Magnetic moments of ErNiAs (P63/mmc)

The starting structure is Materials Project mp-1212933.

VASP relaxed the atoms and the lattice in PBE, with PBE PAW potentials (Ni_pv, As, Er_3), a 520 eV cutoff, Gaussian smearing of 0.1 eV and 8×8×2 k-points along the computed cell's own vectors. The spins are collinear and spin–orbit coupling is left out, so no moment has an orbital part. An atom's moment is the part within a sphere round it, so the atoms' moments needn't add up to the cell's.

Computing times, on virtual CPUs of a shared Intel Xeon server
Method | k-points | Work | Runs | Total CPU time
PBE (VASP) | 8×8×2 | 1 cell of 12 atoms, relaxed | 7 | 8 h
A total includes any relaxation, mostly from another method's geometry, and further runs for band edges, spin states, other properties or references, whose cells and meshes can differ.

The 4f electrons of Er are frozen in the core, as in Er³⁺, so no computed moment includes theirs. By Hund's rules the free ion has 9 μB, from spin and orbit together, and a crystal's field can lower that. The PBE formation energy is against the pure elements, each relaxed by the same method, and has no fitted corrections. In a test on known compounds, such values lay typically 0.05 eV per atom from measured enthalpies, and over 0.18 in one case of ten. It doesn't show whether the crystal is stable against other compounds.

Property | Method and value
Net spin moment of the 12-atom cell, without the 4f electrons of Er | PBE gives 0.00 μB
Formation energy | PBE gives −1.049 eV/atom
Volume | PBE gives 17.85 Å³ per atom

In PBE the state given has no atom with a moment of 0.1 μB or more, and no gap or one of under 0.1 eV. Its spins started with sizes of 1.5 μB on Ni. The crystal was first relaxed from a start with parallel spins, and two other patterns of signs were then tried at that geometry. Both ended with much the same moments as the first. An order that wasn't tried may lie lower. The relaxation kept the symmetry of the atoms and their starting spins. Any distortions of under 0.02 Å were then averaged out.

The crystal is hexagonal (P63/mmc). Its 12-atom cell in JSON:
{"lattice_angstrom": [[4.0451, 0.0, 0.0], [-2.0226, 3.5032, 0.0], [0.0, 0.0, 15.1175]], "species": ["Ni", "Ni", "Ni", "Ni", "As", "As", "As", "As", "Er", "Er", "Er", "Er"], "fractional": [[0.6667, 0.3333, 0.6351], [0.3333, 0.6667, 0.3649], [0.3333, 0.6667, 0.1351], [0.6667, 0.3333, 0.8649], [0.6667, 0.3333, 0.1201], [0.3333, 0.6667, 0.8799], [0.3333, 0.6667, 0.6201], [0.6667, 0.3333, 0.3799], [0.0, 0.0, 0.75], [0.0, 0.0, 0.25], [0.0, 0.0, 0.5], [0.0, 0.0, 0.0]]}

Spin moments in μB, without the 4f electrons of Er, in the same order of atoms:
PBE: 0.00 0.00 0.00 0.00 0.00 0.00 0.00 0.00 0.00 0.00 0.00 0.00